Relaxed structures: HfPd

In HfPd, one Pd atom in 12 was replaced by Zn, Ag or Pt. All runs used one cell of 24 atoms, in which the atoms and the lattice relaxed.

HfPd (Cmcm), relaxed in r2SCAN:
{"group": "Cmcm", "cell": {"a": 3.3, "b": 10.317, "c": 4.344}, "sites": [["Hf", "4c", 0, 0.1421, 0.25], ["Pd", "4c", 0, 0.4108, 0.25]]}

HfPd (Cmcm), relaxed in PBEsol:
{"group": "Cmcm", "cell": {"a": 3.263, "b": 10.219, "c": 4.341}, "sites": [["Hf", "4c", 0, 0.143, 0.25], ["Pd", "4c", 0, 0.4117, 0.25]]}

HfPd (Cmcm), relaxed in HSE12s:
{"group": "Cmcm", "cell": {"a": 3.299, "b": 10.347, "c": 4.353}, "sites": [["Hf", "4c", 0, 0.1414, 0.25], ["Pd", "4c", 0, 0.4116, 0.25]]}

HfPd (Cmcm), relaxed in HSE06:
{"group": "Cmcm", "cell": {"a": 3.289, "b": 10.351, "c": 4.362}, "sites": [["Hf", "4c", 0, 0.1415, 0.25], ["Pd", "4c", 0, 0.4116, 0.25]]}

Zn substituting for Pd in HfPd (Cmcm), 1 in 12, relaxed in r2SCAN:
{"group": "Imm2", "cell": {"a": 8.714, "b": 9.868, "c": 10.302}, "sites": [["Hf", "2a", 0, 0, 0.4835], ["Hf", "2b", 0, 0.5, 0.9808], ["Hf", "4c", 0.2472, 0, 0.7686], ["Hf", "4d", 0, 0.167, 0.9837], ["Hf", "4d", 0, 0.3326, 0.4797], ["Hf", "8e", 0.2463, 0.1678, 0.2677], ["Pd", "2a", 0, 0, 0.213], ["Pd", "4c", 0.2451, 0.5, 0.5407], ["Pd", "4d", 0, 0.1696, 0.7147], ["Pd", "4d", 0, 0.3367, 0.2126], ["Pd", "8e", 0.2499, 0.166, 0.5359], ["Zn", "2b", 0, 0.5, 0.7082]]}

Zn substituting for Pd in HfPd (Cmcm), 1 in 12, relaxed in PBEsol:
{"group": "Imm2", "cell": {"a": 8.709, "b": 9.724, "c": 10.234}, "sites": [["Hf", "2a", 0, 0, 0.4828], ["Hf", "2b", 0, 0.5, 0.9784], ["Hf", "4c", 0.2466, 0, 0.7696], ["Hf", "4d", 0, 0.1671, 0.9829], ["Hf", "4d", 0, 0.3326, 0.4777], ["Hf", "8e", 0.247, 0.1673, 0.2694], ["Pd", "2a", 0, 0, 0.2124], ["Pd", "4c", 0.2456, 0.5, 0.5414], ["Pd", "4d", 0, 0.1706, 0.7137], ["Pd", "4d", 0, 0.3372, 0.2113], ["Pd", "8e", 0.2497, 0.166, 0.5373], ["Zn", "2b", 0, 0.5, 0.7064]]}

Zn substituting for Pd in HfPd (Cmcm), 1 in 12, relaxed in HSE06:
{"group": "Imm2", "cell": {"a": 8.766, "b": 9.846, "c": 10.33}, "sites": [["Hf", "2a", 0, 0, 0.4841], ["Hf", "2b", 0, 0.5, 0.9824], ["Hf", "4c", 0.2478, 0, 0.7683], ["Hf", "4d", 0, 0.1672, 0.9841], ["Hf", "4d", 0, 0.332, 0.4796], ["Hf", "8e", 0.2452, 0.1686, 0.267], ["Pd", "2a", 0, 0, 0.212], ["Pd", "4c", 0.2446, 0.5, 0.5419], ["Pd", "4d", 0, 0.1682, 0.7142], ["Pd", "4d", 0, 0.3364, 0.2118], ["Pd", "8e", 0.25, 0.1658, 0.5364], ["Zn", "2b", 0, 0.5, 0.7084]]}

Ag substituting for Pd in HfPd (Cmcm), 1 in 12, relaxed in r2SCAN:
{"group": "Imm2", "cell": {"a": 8.727, "b": 9.892, "c": 10.335}, "sites": [["Ag", "2b", 0, 0.5, 0.7118], ["Hf", "2a", 0, 0, 0.4857], ["Hf", "2b", 0, 0.5, 0.9859], ["Hf", "4c", 0.2433, 0, 0.7676], ["Hf", "4d", 0, 0.1682, 0.9827], ["Hf", "4d", 0, 0.3329, 0.4796], ["Hf", "8e", 0.2414, 0.1694, 0.2678], ["Pd", "2a", 0, 0, 0.214], ["Pd", "4c", 0.2495, 0, 0.0369], ["Pd", "4d", 0, 0.1726, 0.7141], ["Pd", "4d", 0, 0.3399, 0.2131], ["Pd", "8e", 0.2495, 0.1664, 0.5359]]}

Ag substituting for Pd in HfPd (Cmcm), 1 in 12, relaxed in PBEsol:
{"group": "Imm2", "cell": {"a": 8.722, "b": 9.766, "c": 10.254}, "sites": [["Ag", "2b", 0, 0.5, 0.7102], ["Hf", "2a", 0, 0, 0.4855], ["Hf", "2b", 0, 0.5, 0.9838], ["Hf", "4c", 0.2416, 0, 0.7685], ["Hf", "4d", 0, 0.1684, 0.9821], ["Hf", "4d", 0, 0.3333, 0.4777], ["Hf", "8e", 0.2411, 0.1691, 0.2692], ["Pd", "2a", 0, 0, 0.2133], ["Pd", "4c", 0.249, 0, 0.0377], ["Pd", "4d", 0, 0.1749, 0.7132], ["Pd", "4d", 0, 0.3415, 0.2119], ["Pd", "8e", 0.2494, 0.1666, 0.537]]}

Ag substituting for Pd in HfPd (Cmcm), 1 in 12, relaxed in HSE06:
{"group": "Imm2", "cell": {"a": 8.786, "b": 9.851, "c": 10.362}, "sites": [["Ag", "2b", 0, 0.5, 0.7114], ["Hf", "2a", 0, 0, 0.4861], ["Hf", "2b", 0, 0.5, 0.9869], ["Hf", "4c", 0.2444, 0, 0.7671], ["Hf", "4d", 0, 0.1682, 0.9829], ["Hf", "4d", 0, 0.3325, 0.48], ["Hf", "8e", 0.2414, 0.1696, 0.2673], ["Pd", "2a", 0, 0, 0.213], ["Pd", "4c", 0.2497, 0, 0.0378], ["Pd", "4d", 0, 0.1712, 0.7133], ["Pd", "4d", 0, 0.3389, 0.2123], ["Pd", "8e", 0.2496, 0.1664, 0.5367]]}

Pt substituting for Pd in HfPd (Cmcm), 1 in 12, relaxed in r2SCAN:
{"group": "Imm2", "cell": {"a": 8.673, "b": 9.923, "c": 10.315}, "sites": [["Hf", "2a", 0, 0, 0.4825], ["Hf", "2b", 0, 0.5, 0.9824], ["Hf", "4c", 0.2482, 0.5, 0.2666], ["Hf", "4d", 0, 0.1658, 0.9834], ["Hf", "4d", 0, 0.3337, 0.4837], ["Hf", "8e", 0.2479, 0.3339, 0.767], ["Pd", "2a", 0, 0, 0.2145], ["Pd", "4c", 0.2493, 0, 0.0347], ["Pd", "4d", 0, 0.1646, 0.7143], ["Pd", "4d", 0, 0.3315, 0.2144], ["Pd", "8e", 0.2499, 0.1672, 0.5357], ["Pt", "2b", 0, 0.5, 0.7158]]}

Pt substituting for Pd in HfPd (Cmcm), 1 in 12, relaxed in PBEsol:
{"group": "Imm2", "cell": {"a": 8.661, "b": 9.826, "c": 10.221}, "sites": [["Hf", "2a", 0, 0, 0.4814], ["Hf", "2b", 0, 0.5, 0.9823], ["Hf", "4c", 0.2473, 0.5, 0.2674], ["Hf", "4d", 0, 0.1657, 0.9822], ["Hf", "4d", 0, 0.3335, 0.4829], ["Hf", "8e", 0.2476, 0.3338, 0.7679], ["Pd", "2a", 0, 0, 0.2134], ["Pd", "4c", 0.2495, 0, 0.0356], ["Pd", "4d", 0, 0.1636, 0.7133], ["Pd", "4d", 0, 0.3304, 0.2135], ["Pd", "8e", 0.25, 0.1673, 0.5366], ["Pt", "2b", 0, 0.5, 0.7151]]}

Pt substituting for Pd in HfPd (Cmcm), 1 in 12, relaxed in HSE12s:
{"group": "Imm2", "cell": {"a": 8.696, "b": 9.917, "c": 10.343}, "sites": [["Hf", "2a", 0, 0, 0.4832], ["Hf", "2b", 0, 0.5, 0.9821], ["Hf", "4c", 0.2489, 0.5, 0.2661], ["Hf", "4d", 0, 0.1657, 0.9841], ["Hf", "4d", 0, 0.334, 0.4843], ["Hf", "8e", 0.248, 0.3342, 0.7665], ["Pd", "2a", 0, 0, 0.2137], ["Pd", "4c", 0.2495, 0, 0.0358], ["Pd", "4d", 0, 0.1656, 0.7135], ["Pd", "4d", 0, 0.332, 0.2134], ["Pd", "8e", 0.2499, 0.1672, 0.5365], ["Pt", "2b", 0, 0.5, 0.7146]]}

Pt substituting for Pd in HfPd (Cmcm), 1 in 12, relaxed in HSE06:
{"group": "Imm2", "cell": {"a": 8.715, "b": 9.882, "c": 10.35}, "sites": [["Hf", "2a", 0, 0, 0.4829], ["Hf", "2b", 0, 0.5, 0.982], ["Hf", "4c", 0.2488, 0.5, 0.2664], ["Hf", "4d", 0, 0.1658, 0.984], ["Hf", "4d", 0, 0.3339, 0.4841], ["Hf", "8e", 0.2481, 0.3341, 0.7666], ["Pd", "2a", 0, 0, 0.2136], ["Pd", "4c", 0.2494, 0, 0.0357], ["Pd", "4d", 0, 0.1654, 0.7135], ["Pd", "4d", 0, 0.332, 0.2135], ["Pd", "8e", 0.2499, 0.1672, 0.5365], ["Pt", "2b", 0, 0.5, 0.7146]]}
